Computed properties of Fe8SbAs2P (Imm2)

This crystal was derived from Fe2As (P4/nmm) by replacing 50% of the As by Sb in an ordered pattern, then replacing 50% of the Sb by P in an ordered pattern.

We optimised the atoms and lattice with plane-wave PBEsol in our DFT code, keeping the symmetry. For comparison we relaxed it with the machine-learned potential SevenNet-l3i5.

Computing times, on virtual CPUs of a shared AMD EPYC server
Method | k-points | One run
PBEsol (our DFT code) | 6×6×6 | 3.1 min on 1 CPU
r2SCAN (our DFT code) | 6×6×6 | 98 s on 2 CPUs
SCAN+rVV10 (VASP) | 6×6×6 | not given
HSE06 (our DFT code) | 6×6×6 | 4.7 min on 16 CPUs
SevenNet-l3i5 | n/a | under 1 s on 1 CPU
PBEsol+DMFT (w2dynamics) | 8×8×8 | not given
One run is the wall time to compute the 12-atom cell from scratch, at fixed geometry with those k-points, plus any analysis of its bands, orbitals and charges, which differs between methods. DMFT's k-points and times are for primitive cells, which can have fewer atoms, and one run covers its bands and all the iterations of its loop.

PBEsol: This metal's shear constants change too much with the k-mesh or smearing to give. The formation energy's elemental references include orthorhombic P. Bulk Fe8SbAs2P was computed with parallel spins. At its relaxed geometry under PBEsol, the lower of two antiparallel starts ends within 15 meV per magnetic atom, so the true order is left open.

Property | PBEsol | SevenNet-l3i5
Formation energy (eV/atom) | −0.100 | −0.164
Spin moment per atom (μB) | 1.06 | n/a
Volume per atom (Å³) | 12.62 | 13.06
Bulk modulus (GPa) | 157 | n/a

It has no band gap in PBEsol, and the states at the Fermi level are mainly Fe d. r2SCAN in our DFT code disagrees on the spin moment per atom, giving 1.82 μB. SCAN+rVV10 in the program VASP disagrees on the spin moment per atom, giving 1.78 μB. Dynamical mean-field theory (PBEsol+DMFT in w2dynamics; U = 6.6 eV and J = 0.82 eV on Fe d; a static U of 2 eV on As p and 2 eV on P p and 2 eV on Sb p) describes the paramagnet at 600 K. Such results depend on U and J, and some true Mott insulators stay metals. The paramagnet is a metal whose quasiparticles are damped, so its mass enhancement is rough. It has a mass enhancement of 2.9 and unscreened d moments of up to 1.9 μB.

At 0 K, PBEsol finds no imaginary vibration at the zone centre, though SevenNet-l3i5 finds it unstable, with imaginary vibration at the zone centre (down to 34i cm⁻¹). Its PBEsol energy of mixing from Fe4SbAs and Fe4AsP in the Imma structure is +35 meV/atom.

The crystal is orthorhombic (Imm2). Its primitive cell in fractional coordinates:
a, b, c = 5.137, 5.109, 6.814 Å; α, β, γ = 112.02°, 112.14°, 90°
Fe 0.9866 0.993 0.9849
Fe 0.4983 0.4918 0.9849
Fe 0.9866 0.4918 0.9849
Fe 0.4983 0.993 0.9849
Fe 0.9054 0.9054 0.3108
Fe 0.4276 0.4276 0.3552
Fe 0.602 0.102 0.7039
Fe 0.0898 0.5898 0.6796
As 0.1126 0.1126 0.7252
As 0.8799 0.3799 0.2598
P 0.6238 0.6238 0.7476
Sb 0.3892 0.8892 0.2784